Relaxed structures: TiAl2

Films of TiAl2 with (100) faces were cut to different thicknesses. Each has the bulk's composition, and bare surfaces. The in-plane lattice was held at the bulk's, and all atoms relaxed.

The (100) surface of TiAl2 (Cmmm), 3.9 Å film, relaxed in PBE:
12
Lattice="12.1553 0 0 0 4.0063 0 0 0 14.9682" pbc="T T F"
Al 6.078 2.003 6.403
Al 0 0 6.542
Ti 3.997 0 6.505
Ti 8.159 0 6.505
Al 1.994 2.003 6.562
Al 10.161 2.003 6.562
Al 6.078 0 8.426
Al 4.083 2.003 8.406
Al 8.072 2.003 8.406
Ti 2.081 0 8.463
Ti 10.074 0 8.463
Al 0 2.003 8.565

The (100) surface of TiAl2 (Cmmm), 5.9 Å film, relaxed in PBE:
18
Lattice="12.1553 0 0 0 4.0063 0 0 0 16.9364" pbc="T T F"
Al 0 0 6.447
Al 6.078 2.003 6.41
Al 2.075 2.003 6.5
Al 10.08 2.003 6.5
Ti 4.081 0 6.598
Ti 8.074 0 6.598
Ti 1.9 0 8.468
Al 6.078 0 8.468
Ti 10.255 0 8.468
Al 0 2.003 8.468
Al 4.012 2.003 8.468
Al 8.143 2.003 8.468
Ti 4.081 0 10.338
Ti 8.074 0 10.338
Al 2.075 2.003 10.437
Al 10.08 2.003 10.437
Al 0 0 10.489
Al 6.078 2.003 10.526

The (100) surface of TiAl2 (Cmmm), 7.9 Å film, relaxed in PBE:
24
Lattice="12.1553 0 0 0 4.0063 0 0 0 18.9045" pbc="T T F"
Al 0 0 6.426
Al 6.078 2.003 6.404
Al 2.073 2.003 6.496
Al 10.082 2.003 6.496
Ti 4.067 0 6.599
Ti 8.088 0 6.599
Al 6.078 0 8.448
Al 0 2.003 8.409
Ti 1.904 0 8.487
Ti 10.251 0 8.487
Al 3.995 2.003 8.457
Al 8.161 2.003 8.457
Ti 4.173 0 10.418
Ti 7.982 0 10.418
Al 2.083 2.003 10.448
Al 10.072 2.003 10.448
Al 0 0 10.457
Al 6.078 2.003 10.495
Ti 2.011 0 12.306
Ti 10.145 0 12.306
Al 4.005 2.003 12.408
Al 8.151 2.003 12.408
Al 6.078 0 12.478
Al 0 2.003 12.501

The (100) surface of TiAl2 (Cmmm), 9.8 Å film, relaxed in PBE:
30
Lattice="12.1553 0 0 0 4.0063 0 0 0 20.8727" pbc="T T F"
Al 0 0 6.441
Al 6.078 2.003 6.402
Al 2.088 2.003 6.487
Al 10.068 2.003 6.487
Ti 4.077 0 6.59
Ti 8.078 0 6.59
Al 6.078 0 8.449
Al 0 2.003 8.402
Ti 1.908 0 8.491
Ti 10.248 0 8.491
Al 3.988 2.003 8.456
Al 8.167 2.003 8.456
Al 0 0 10.436
Ti 4.181 0 10.436
Ti 7.975 0 10.436
Al 2.087 2.003 10.436
Al 6.078 2.003 10.436
Al 10.069 2.003 10.436
Ti 1.908 0 12.382
Al 6.078 0 12.424
Ti 10.248 0 12.382
Al 3.988 2.003 12.416
Al 8.167 2.003 12.416
Al 0 2.003 12.471
Ti 4.077 0 14.282
Ti 8.078 0 14.282
Al 0 0 14.432
Al 2.088 2.003 14.386
Al 10.068 2.003 14.386
Al 6.078 2.003 14.47
